Computed properties of In4Ga4S3Se5 (P3m1)

The starting structure is that of InSe (P6_3/mmc), with 1/2 of the In replaced by Ga and 3/8 of the Se replaced by S in one ordered arrangement.

PBE+D3(BJ): plane-wave DFT (GPAW), gave the structure
PBE0@PBE: hybrid DFT (GPAW), at the PBE+D3(BJ) geometry
r2SCAN+D3(BJ): meta-GGA DFT (VASP), at the PBE+D3(BJ) geometry

Computing times, on virtual CPUs of a shared server
Method | k-points | One run
PBE+D3(BJ) (GPAW) | 9×9×1 | 2.5 min on 8 CPUs
r2SCAN+D3(BJ) (VASP) | 9×9×1 | not given
PBE0@PBE (GPAW) | 5×5×1 | 3.2 min on 6 CPUs
One run is the wall time to compute the 16-atom cell from scratch, at fixed geometry with those k-points, plus any analysis of its bands, orbitals and charges, which differs between methods.

The formation energy's elemental references include the S8 molecule.

The crystal is trigonal (P3m1). Its primitive cell in extended XYZ format, in Å:
16
Lattice="3.8307 0 0 -1.9154 3.3175 0 0 0 32.3361" pbc="T T T"
S 0 2.212 9.916
S 1.915 1.106 6.944
S 0 2.212 14.344
Ga 1.915 1.106 13.359
Ga 1.915 1.106 10.896
Ga 0 2.212 21.39
Ga 1.915 1.106 26.851
Se 1.915 1.106 1.563
Se 0 2.212 25.685
Se 1.915 1.106 17.388
Se 1.915 1.106 22.559
Se 0 2.212 30.858
In 0 2.212 5.736
In 0 2.212 2.958
In 1.915 1.106 29.464
In 0 2.212 18.778

Property | Method and value
Band gap (eV) | PBE+D3(BJ) gives 0.61, PBE0@PBE gives 1.91, r2SCAN+D3(BJ) gives 1.02
Formation energy (eV/atom) | PBE+D3(BJ) gives −0.551
Volume per atom (Å³) | PBE+D3(BJ) gives 25.68
Harmonic-mean electron mass (m_e) | r2SCAN+D3(BJ) gives 0.161
Harmonic-mean hole mass (m_e) | r2SCAN+D3(BJ) gives 0.30

In PBE+D3(BJ) the gap is direct; the valence edge is mainly Se p and S p.